Relaxed structures: NbCrAlC

Biaxial strain was applied to NbCrAlC in the (11-20) plane. Positive strain is tensile. Indices refer to the conventional cell of the ordered crystal (P-6m2). The atoms and the rest of the lattice relaxed, so that the only stress is the imposed one.

NbCrAlC (P-6m2), relaxed in r2SCAN (VASP):
{"group": "P-6m2", "cell": {"a": 2.99, "c": 13.24}, "sites": [["Al", "1d", "1/3", "2/3", 0.5], ["Al", "1e", "2/3", "1/3", 0], ["C", "2g", 0, 0, 0.2276], ["Cr", "2h", "1/3", "2/3", 0.1551], ["Nb", "2i", "2/3", "1/3", 0.3278]]}

NbCrAlC (P-6m2), relaxed in optB88-vdW (CP2K):
{"group": "P-6m2", "cell": {"a": 3.019, "c": 13.255}, "sites": [["Al", "1d", "1/3", "2/3", 0.5], ["Al", "1e", "2/3", "1/3", 0], ["C", "2g", 0, 0, 0.2266], ["Cr", "2h", "1/3", "2/3", 0.1548], ["Nb", "2i", "2/3", "1/3", 0.3278]]}

NbCrAlC (P-6m2), +0.8% biaxial strain in the (11-20) plane, relaxed in r2SCAN (VASP):
{"group": "Amm2", "cell": {"a": 13.346, "b": 2.976, "c": 5.221}, "sites": [["Al", "2a", 0, 0, 0.335], ["Al", "2b", 0.5, 0, 0.6641], ["C", "4c", 0.2278, 0, 0.0004], ["Cr", "4c", 0.1558, 0, 0.6671], ["Nb", "4c", 0.3276, 0, 0.3329]]}

NbCrAlC (P-6m2), +0.8% biaxial strain in the (11-20) plane, relaxed in PBEsol (Quantum ESPRESSO):
{"group": "Amm2", "cell": {"a": 13.277, "b": 2.962, "c": 5.196}, "sites": [["Al", "2a", 0, 0, 0.335], ["Al", "2b", 0.5, 0, 0.6641], ["C", "4c", 0.2279, 0, 0.0004], ["Cr", "4c", 0.1566, 0, 0.6672], ["Nb", "4c", 0.3272, 0, 0.3329]]}

NbCrAlC (P-6m2), +0.8% biaxial strain in the (11-20) plane, relaxed in optB88-vdW (CP2K):
{"group": "Amm2", "cell": {"a": 13.363, "b": 3.004, "c": 5.27}, "sites": [["Al", "2a", 0, 0, 0.3347], ["Al", "2b", 0.5, 0, 0.6642], ["C", "4c", 0.2269, 0, 0.0004], ["Cr", "4c", 0.1556, 0, 0.6672], ["Nb", "4c", 0.3276, 0, 0.3329]]}

NbCrAlC (P-6m2), +1.6% biaxial strain in the (11-20) plane, relaxed in r2SCAN (VASP):
{"group": "Amm2", "cell": {"a": 13.452, "b": 2.963, "c": 5.263}, "sites": [["Al", "2a", 0, 0, 0.3362], ["Al", "2b", 0.5, 0, 0.6619], ["C", "4c", 0.228, 0, 0.0008], ["Cr", "4c", 0.1565, 0, 0.6675], ["Nb", "4c", 0.3274, 0, 0.3326]]}

NbCrAlC (P-6m2), +1.6% biaxial strain in the (11-20) plane, relaxed in PBEsol (Quantum ESPRESSO):
{"group": "Amm2", "cell": {"a": 13.382, "b": 2.949, "c": 5.237}, "sites": [["Al", "2a", 0, 0, 0.3361], ["Al", "2b", 0.5, 0, 0.6619], ["C", "4c", 0.2281, 0, 0.0008], ["Cr", "4c", 0.1572, 0, 0.6678], ["Nb", "4c", 0.3269, 0, 0.3325]]}

NbCrAlC (P-6m2), +1.6% biaxial strain in the (11-20) plane, relaxed in optB88-vdW (CP2K):
{"group": "Amm2", "cell": {"a": 13.469, "b": 2.99, "c": 5.312}, "sites": [["Al", "2a", 0, 0, 0.3355], ["Al", "2b", 0.5, 0, 0.6623], ["C", "4c", 0.2272, 0, 0.0009], ["Cr", "4c", 0.1563, 0, 0.6677], ["Nb", "4c", 0.3274, 0, 0.3325]]}

NbCrAlC (P-6m2), +2.4% biaxial strain in the (11-20) plane, relaxed in r2SCAN (VASP):
{"group": "Amm2", "cell": {"a": 13.558, "b": 2.95, "c": 5.304}, "sites": [["Al", "2a", 0, 0, 0.337], ["Al", "2b", 0.5, 0, 0.66], ["C", "4c", 0.2282, 0, 0.0012], ["Cr", "4c", 0.1571, 0, 0.6679], ["Nb", "4c", 0.3271, 0, 0.3324]]}

NbCrAlC (P-6m2), +2.4% biaxial strain in the (11-20) plane, relaxed in PBEsol (Quantum ESPRESSO):
{"group": "Amm2", "cell": {"a": 13.487, "b": 2.937, "c": 5.278}, "sites": [["Al", "2a", 0, 0, 0.3368], ["Al", "2b", 0.5, 0, 0.6602], ["C", "4c", 0.2283, 0, 0.0012], ["Cr", "4c", 0.1579, 0, 0.6682], ["Nb", "4c", 0.3266, 0, 0.3321]]}

NbCrAlC (P-6m2), +2.4% biaxial strain in the (11-20) plane, relaxed in optB88-vdW (CP2K):
{"group": "Amm2", "cell": {"a": 13.575, "b": 2.978, "c": 5.354}, "sites": [["Al", "2a", 0, 0, 0.3355], ["Al", "2b", 0.5, 0, 0.6607], ["C", "4c", 0.2275, 0, 0.0014], ["Cr", "4c", 0.1572, 0, 0.6683], ["Nb", "4c", 0.3272, 0, 0.3322]]}

NbCrAlC (P-6m2), +2.4% biaxial strain in the (11-20) plane, other dimensions held, relaxed in r2SCAN (VASP):
{"group": "Amm2", "cell": {"a": 13.558, "b": 2.99, "c": 5.304}, "sites": [["Al", "2a", 0, 0, 0.3354], ["Al", "2b", 0.5, 0, 0.6625], ["C", "4c", 0.2285, 0, 0.0008], ["Cr", "4c", 0.158, 0, 0.6674], ["Nb", "4c", 0.3268, 0, 0.3328]]}

NbCrAlC (P-6m2), +2.4% biaxial strain in the (11-20) plane, other dimensions held, relaxed in PBEsol (Quantum ESPRESSO):
{"group": "Amm2", "cell": {"a": 13.487, "b": 2.976, "c": 5.278}, "sites": [["Al", "2a", 0, 0, 0.3354], ["Al", "2b", 0.5, 0, 0.6626], ["C", "4c", 0.2285, 0, 0.0008], ["Cr", "4c", 0.1586, 0, 0.6677], ["Nb", "4c", 0.3263, 0, 0.3326]]}

NbCrAlC (P-6m2), +2.4% biaxial strain in the (11-20) plane, other dimensions held, relaxed in optB88-vdW (CP2K):
{"group": "Amm2", "cell": {"a": 13.575, "b": 3.019, "c": 5.354}, "sites": [["Al", "2a", 0, 0, 0.3345], ["Al", "2b", 0.5, 0, 0.663], ["C", "4c", 0.2278, 0, 0.0009], ["Cr", "4c", 0.1581, 0, 0.6677], ["Nb", "4c", 0.3269, 0, 0.3327]]}
